Crystal record: Mo5Ru3Ni2 (Cm)

The starting structure is that of Ru (P6_3/mmc), with 1/2 of the Ru replaced by Mo and 1/5 of the Ru replaced by Ni in one ordered arrangement.

r2SCAN: meta-GGA DFT (our DFT code), gave the structure
HSE06: hybrid DFT (our DFT code), relaxed for itself
PBEsol: plane-wave DFT (our DFT code), relaxed for itself

Computing times, on virtual CPUs of a shared AMD EPYC server
Method | k-points | One run
r2SCAN (our DFT code) | 12×12×3 | 3.3 min on 1 CPU
r2SCAN (VASP) | 12×12×3 | not given
PBEsol (our DFT code) | 12×12×3 | 2 min on 1 CPU
r2SCAN+rVV10 (our DFT code) | 12×12×3 | 2.1 min on 1 CPU
HSE06 (our DFT code) | 11×11×3 | 2 min on 8 CPUs
One run is the wall time to compute the 10-atom cell from scratch, at fixed geometry with those k-points, plus any analysis of its bands, orbitals and charges, which differs between methods.

A machine-learned potential finds that this structure, once disturbed, distorts and gains at least 19 meV per atom. The properties listed below are for a state with no moment on Ni. HSE06 tends to make a metal's bands too wide and its moments too large, so a GGA is often nearer to measurement. The density of states is a broadened average over interpolated bands, and can be 20% or more from the value at the Fermi level itself. The k-mesh alone can make changes of about 3% in the density of states, so its trend here is hardly resolved.

Property | Method and value
Formation energy (eV/atom) | r2SCAN gives 0.138, HSE06 gives 0.197, PBEsol gives 0.097
Volume per atom (Å³) | r2SCAN gives 13.99, HSE06 gives 13.79, PBEsol gives 13.78
Density of states at E_F (states/eV per atom) | r2SCAN gives 0.90, HSE06 gives 0.65, PBEsol gives 0.95
Highest phonon at Γ (cm⁻¹) | PBEsol gives 273

It has no band gap in r2SCAN, and the states at the Fermi level are mainly Mo d and Ru d. It has none in HSE06 either.

At 0 K, PBEsol finds it unstable, with imaginary vibration at the zone centre (down to 89i cm⁻¹). In r2SCAN it is unstable against its elements.

data_Mo5Ru3Ni2
_symmetry_space_group_name_H-M 'Cm'
_symmetry_Int_Tables_number 8
_cell_length_a 9.992
_cell_length_b 2.703
_cell_length_c 10.38
_cell_angle_alpha 90
_cell_angle_beta 93.5
_cell_angle_gamma 90
loop_
_atom_site_label
_atom_site_fract_x
_atom_site_fract_y
_atom_site_fract_z
Ni1 0.3554 0 0.0182
Ni2 0.643 0 0.9788
Mo1 0.9664 0 0.8388
Mo2 0.5693 0 0.6256
Mo3 0.1766 0 0.4134
Mo4 0.4293 0 0.377
Mo5 0.0301 0 0.158
Ru1 0.2309 0 0.7869
Ru2 0.8346 0 0.5949
Ru3 0.7645 0 0.2084